Tb3Co2Ga5Si4 (Immm)

The starting structure is that of Ho3Pd2Ga9 (Immm), with Ho replaced by Tb, Pd replaced by Co, and the Ga on one of its sites replaced by Si.

Method
VASP relaxed the atoms and the lattice in PBE, with PBE PAW potentials (Si, Co, Ga_d, Tb_3), a 520 eV cutoff, Gaussian smearing of 0.1 eV and 7×7×7 k-points along the computed cell's own vectors. The spins are collinear and spin–orbit coupling is left out, so no moment has an orbital part. An atom's moment is the part within a sphere round it, so the atoms' moments needn't add up to the cell's.

Computing times, on virtual CPUs of a shared Intel Xeon server
Method | k-points | Work | Runs | Total CPU time
PBE (VASP) | 7×7×7 | 1 cell of 14 atoms, relaxed | 7 | 13 h
A total includes any relaxation, mostly from another method's geometry, and further runs for band edges, spin states, other properties or references, whose cells and meshes can differ.

The 4f electrons of Tb are frozen in the core, as in Tb³⁺, so no computed moment includes theirs. By Hund's rules the free ion has 9 μB, from spin and orbit together, and a crystal's field can lower that. The PBE formation energy is against the pure elements, each relaxed by the same method, and has no fitted corrections. In a test on known compounds, such values lay typically 0.05 eV per atom from measured enthalpies, and over 0.18 in one case of ten. It doesn't show whether the crystal is stable against other compounds.

Results
Net spin moment of the 14-atom cell, without the 4f electrons of Tb: PBE gives 0.00 μB
Formation energy: PBE gives −0.515 eV/atom
Volume: PBE gives 16.92 Å³ per atom

In PBE the state given has no atom with a moment of 0.1 μB or more, and no gap or one of under 0.1 eV. Its spins started with sizes of 2.5 μB on Co. The crystal was first relaxed from a start with parallel spins, and two other patterns of signs were then tried at that geometry. Both ended with much the same moments as the first. An order that wasn't tried may lie lower. The relaxation kept the symmetry of the atoms and their starting spins. Any distortions of under 0.02 Å were then averaged out.

Structure
The crystal is orthorhombic (Immm). Its 14-atom cell in extended XYZ format, in Å:
14
Lattice="3.9733 0 0 -1.9866 5.0275 5.9281 1.9866 -5.0275 5.9281" pbc="T T T"
Si 0 2.833 4.581
Si 3.973 -2.833 7.275
Si 3.973 -2.833 4.581
Si 0 2.833 7.275
Co 1.987 -2.773 5.928
Co 1.987 2.773 5.928
Ga 1.987 -1.346 7.917
Ga 1.987 1.346 3.94
Ga 1.987 1.346 7.917
Ga 1.987 -1.346 3.94
Ga 1.987 0 0
Tb 0 0 5.928
Tb 0 0 2.108
Tb 0 0 9.749

Spin moments in μB, without the 4f electrons of Tb, in the same order of atoms:
PBE: 0.00 0.00 0.00 0.00 0.00 0.00 0.00 0.00 0.00 0.00 0.00 0.00 0.00 0.00